Relaxed structures: CrWB2

Biaxial strain was applied to CrWB2 in the (100) plane. Positive strain is tensile. Indices refer to the conventional cell of the ordered crystal (Amm2). The atoms and the rest of the lattice relaxed, so that the only stress is the imposed one.

CrWB2 (Amm2), relaxed in PBE (Quantum ESPRESSO):
{"group": "Amm2", "cell": {"a": 3.008, "b": 3.076, "c": 8.202}, "sites": [["B", "2a", 0, 0, 0.4347], ["B", "2b", 0.5, 0, 0.5575], ["Cr", "2b", 0.5, 0, 0.859], ["W", "2a", 0, 0, 0.1487]]}

CrWB2 (Amm2), -1.2% biaxial strain in the (100) plane, relaxed in LDA (VASP):
{"group": "Amm2", "cell": {"a": 2.998, "b": 2.993, "c": 8.014}, "sites": [["B", "2a", 0, 0, 0.5655], ["B", "2b", 0.5, 0, 0.4425], ["Cr", "2b", 0.5, 0, 0.1416], ["W", "2a", 0, 0, 0.8504]]}

CrWB2 (Amm2), -1.2% biaxial strain in the (100) plane, relaxed in PBEsol (SIESTA):
{"group": "Amm2", "cell": {"a": 3.024, "b": 3.01, "c": 8.05}, "sites": [["B", "2a", 0, 0, 0.5667], ["B", "2b", 0.5, 0, 0.4407], ["Cr", "2b", 0.5, 0, 0.1414], ["W", "2a", 0, 0, 0.8512]]}

CrWB2 (Amm2), +1.2% biaxial strain in the (100) plane, relaxed in LDA (VASP):
{"group": "Amm2", "cell": {"a": 2.951, "b": 3.065, "c": 8.208}, "sites": [["B", "2a", 0, 0, 0.4345], ["B", "2b", 0.5, 0, 0.5568], ["Cr", "2b", 0.5, 0, 0.8596], ["W", "2a", 0, 0, 0.1491]]}

CrWB2 (Amm2), +1.2% biaxial strain in the (100) plane, relaxed in PBEsol (SIESTA):
{"group": "Amm2", "cell": {"a": 2.974, "b": 3.083, "c": 8.246}, "sites": [["B", "2a", 0, 0, 0.4331], ["B", "2b", 0.5, 0, 0.5588], ["Cr", "2b", 0.5, 0, 0.8598], ["W", "2a", 0, 0, 0.1483]]}

CrWB2 (Amm2), +2.4% biaxial strain in the (100) plane, relaxed in LDA (VASP):
{"group": "Amm2", "cell": {"a": 2.928, "b": 3.102, "c": 8.306}, "sites": [["B", "2a", 0, 0, 0.4343], ["B", "2b", 0.5, 0, 0.5564], ["Cr", "2b", 0.5, 0, 0.8606], ["W", "2a", 0, 0, 0.1487]]}

CrWB2 (Amm2), +2.4% biaxial strain in the (100) plane, relaxed in PBE (Quantum ESPRESSO):
{"group": "Amm2", "cell": {"a": 2.962, "b": 3.15, "c": 8.399}, "sites": [["B", "2a", 0, 0, 0.4347], ["B", "2b", 0.5, 0, 0.5566], ["Cr", "2b", 0.5, 0, 0.8607], ["W", "2a", 0, 0, 0.148]]}

CrWB2 (Amm2), +2.4% biaxial strain in the (100) plane, relaxed in PBEsol (SIESTA):
{"group": "Amm2", "cell": {"a": 2.951, "b": 3.12, "c": 8.344}, "sites": [["B", "2a", 0, 0, 0.4329], ["B", "2b", 0.5, 0, 0.5586], ["Cr", "2b", 0.5, 0, 0.8606], ["W", "2a", 0, 0, 0.1479]]}

CrWB2 (Amm2), +2.4% biaxial strain in the (100) plane, other dimensions held, relaxed in LDA (VASP):
{"group": "Amm2", "cell": {"a": 2.974, "b": 3.102, "c": 8.306}, "sites": [["B", "2a", 0, 0, 0.4347], ["B", "2b", 0.5, 0, 0.5567], ["Cr", "2b", 0.5, 0, 0.8602], ["W", "2a", 0, 0, 0.1484]]}

CrWB2 (Amm2), +2.4% biaxial strain in the (100) plane, other dimensions held, relaxed in PBEsol (SIESTA):
{"group": "Amm2", "cell": {"a": 2.998, "b": 3.12, "c": 8.344}, "sites": [["B", "2a", 0, 0, 0.4332], ["B", "2b", 0.5, 0, 0.5589], ["Cr", "2b", 0.5, 0, 0.8603], ["W", "2a", 0, 0, 0.1476]]}
